Crystal record: Lu4Ni2C5 (Pmm2)

The starting structure is Materials Project mp-1207163.

VASP relaxed the atoms and the lattice in PBE, with PBE PAW potentials (C, Ni_pv, Lu_3), a 520 eV cutoff, Gaussian smearing of 0.1 eV and 8×3×7 k-points along the computed cell's own vectors. The spins are collinear and spin–orbit coupling is left out, so no moment has an orbital part. An atom's moment is the part within a sphere round it, so the atoms' moments needn't add up to the cell's.

Computing times, on virtual CPUs of a shared Intel Xeon server
Method | k-points | Work | Runs | Total CPU time
PBE (VASP) | 8×3×7 | 1 cell of 11 atoms, relaxed | 7 | 2.9 h
A total includes any relaxation, mostly from another method's geometry, and further runs for band edges, spin states, other properties or references, whose cells and meshes can differ.

The PBE formation energy is against the pure elements, each relaxed by the same method, and has no fitted corrections. In a test on known compounds, such values lay typically 0.05 eV per atom from measured enthalpies, and over 0.18 in one case of ten. It doesn't show whether the crystal is stable against other compounds.

Net spin moment of the 11-atom cell: PBE gives 0.00 μB
Formation energy: PBE gives −0.422 eV/atom
Volume: PBE gives 13.24 Å³ per atom

In PBE the state given has no atom with a moment of 0.1 μB or more, and no gap or one of under 0.1 eV. Its spins started with sizes of 1.5 μB on Ni. The crystal was first relaxed from a start with parallel spins, and two other patterns of signs were then tried at that geometry. Both ended with much the same moments as the first. An order that wasn't tried may lie lower. The relaxation kept the symmetry of the atoms and their starting spins. Any distortions of under 0.02 Å were then averaged out.

The crystal is orthorhombic, Pmm2 (No. 25), with a = 3.514 Å, b = 11.386 Å, c = 3.641 Å. These and the sites are of the conventional cell, and the computed one has 11 atoms.

Element | Site | Position | Spin moment in PBE (μB)
C | 2g | 0, 0.2270, 0.0004 | 0.00
C | 2g | 0, 0.3320, 0.8002 | 0.00
C | 1c | 1/2, 0, 0.5077 | 0.00
Ni | 2g | 0, 0.3847, 0.3006 | 0.00
Lu | 2h | 1/2, 0.2022, 0.4992 | 0.00
Lu | 1d | 1/2, 1/2, 0.7886 | 0.00
Lu | 1a | 0, 0, 0.0016 | 0.00